Relaxed structures: ScIn2Te4

In ScIn2Te4, a fraction x of the Te atoms was replaced by S. Every composition used one cell of 14 atoms with 8 of these sites, and the atoms and the lattice relaxed.

ScIn2Te4 (C2/m), relaxed in r2SCAN+D3(BJ) (VASP):
{"group": "C2/m", "cell": {"a": 7.485, "b": 4.328, "c": 14.925, "beta": 100.09}, "sites": [["In", "4i", 0.2333, 0, 0.701], ["Sc", "2a", 0, 0, 0], ["Te", "4i", 0.1327, 0, 0.3917], ["Te", "4i", 0.2036, 0.5, 0.1058]]}

ScIn2Te4 (C2/m), relaxed in rev-vdW-DF2 (VASP):
{"group": "C2/m", "cell": {"a": 7.501, "b": 4.34, "c": 14.952, "beta": 100.52}, "sites": [["In", "4i", 0.2323, 0, 0.6977], ["Sc", "2a", 0, 0, 0], ["Te", "4i", 0.1363, 0, 0.3985], ["Te", "4i", 0.2053, 0.5, 0.1055]]}

Sc2In4Te5S3 (Pm), relaxed in rev-vdW-DF2 (VASP):
{"group": "Pm", "cell": {"a": 7.162, "b": 4.115, "c": 14.539, "beta": 100.15}, "sites": [["In", "1a", 0.2624, 0, 0.7348], ["In", "1a", 0.6595, 0, 0.2728], ["In", "1b", 0.2119, 0.5, 0.3193], ["In", "1b", 0.7553, 0.5, 0.6863], ["S", "1a", 0.037, 0, 0.3557], ["S", "1a", 0.3276, 0, 0.9167], ["S", "1a", 0.7318, 0, 0.0789], ["Sc", "1a", 0.0298, 0, 0.005], ["Sc", "1b", 0.5394, 0.5, 0.0001], ["Te", "1a", 0.9124, 0, 0.5966], ["Te", "1b", 0.2454, 0.5, 0.1222], ["Te", "1b", 0.3718, 0.5, 0.615], ["Te", "1b", 0.5849, 0.5, 0.4148], ["Te", "1b", 0.8307, 0.5, 0.8819]]}

Sc2In4Te3S5 (Pm), relaxed in rev-vdW-DF2 (VASP):
{"group": "Pm", "cell": {"a": 6.964, "b": 4.023, "c": 14.269, "beta": 103.7}, "sites": [["In", "1a", 0.2624, 0, 0.6853], ["In", "1a", 0.7648, 0, 0.2942], ["In", "1b", 0.2641, 0.5, 0.2783], ["In", "1b", 0.8247, 0.5, 0.726], ["S", "1a", 0.6772, 0, 0.1115], ["S", "1b", 0.1829, 0.5, 0.0976], ["S", "1b", 0.433, 0.5, 0.6387], ["S", "1b", 0.6283, 0.5, 0.3625], ["S", "1b", 0.7574, 0.5, 0.922], ["Sc", "1a", 0.9456, 0, 0.0108], ["Sc", "1b", 0.4867, 0.5, 0.0108], ["Te", "1a", 0.1597, 0, 0.397], ["Te", "1a", 0.2402, 0, 0.8861], ["Te", "1a", 0.8729, 0, 0.5792]]}

Sc2In4TeS7 (Pm), relaxed in rev-vdW-DF2 (VASP):
{"group": "Pm", "cell": {"a": 6.776, "b": 3.949, "c": 13.703, "beta": 100.73}, "sites": [["In", "1a", 0.2793, 0, 0.7178], ["In", "1a", 0.7518, 0, 0.2898], ["In", "1b", 0.245, 0.5, 0.2894], ["In", "1b", 0.7534, 0.5, 0.7123], ["S", "1a", 0.1158, 0, 0.3756], ["S", "1a", 0.293, 0, 0.9076], ["S", "1a", 0.7003, 0, 0.1028], ["S", "1a", 0.9052, 0, 0.6405], ["S", "1b", 0.1934, 0.5, 0.1022], ["S", "1b", 0.6144, 0.5, 0.3714], ["S", "1b", 0.7857, 0.5, 0.9002], ["Sc", "1a", 0.9942, 0, 0.0001], ["Sc", "1b", 0.4907, 0.5, 0.0043], ["Te", "1b", 0.3778, 0.5, 0.586]]}

ScIn2S4 (C2/m), relaxed in r2SCAN+D3(BJ) (VASP):
{"group": "C2/m", "cell": {"a": 6.702, "b": 3.876, "c": 13.149, "beta": 100.21}, "sites": [["In", "4i", 0.2356, 0, 0.7021], ["S", "4i", 0.1284, 0, 0.385], ["S", "4i", 0.2035, 0.5, 0.106], ["Sc", "2a", 0, 0, 0]]}

ScIn2S4 (C2/m), relaxed in rev-vdW-DF2 (VASP):
{"group": "C2/m", "cell": {"a": 6.724, "b": 3.886, "c": 13.178, "beta": 100.04}, "sites": [["In", "4i", 0.2328, 0, 0.7007], ["S", "4i", 0.1314, 0, 0.389], ["S", "4i", 0.2024, 0.5, 0.1049], ["Sc", "2a", 0, 0, 0]]}
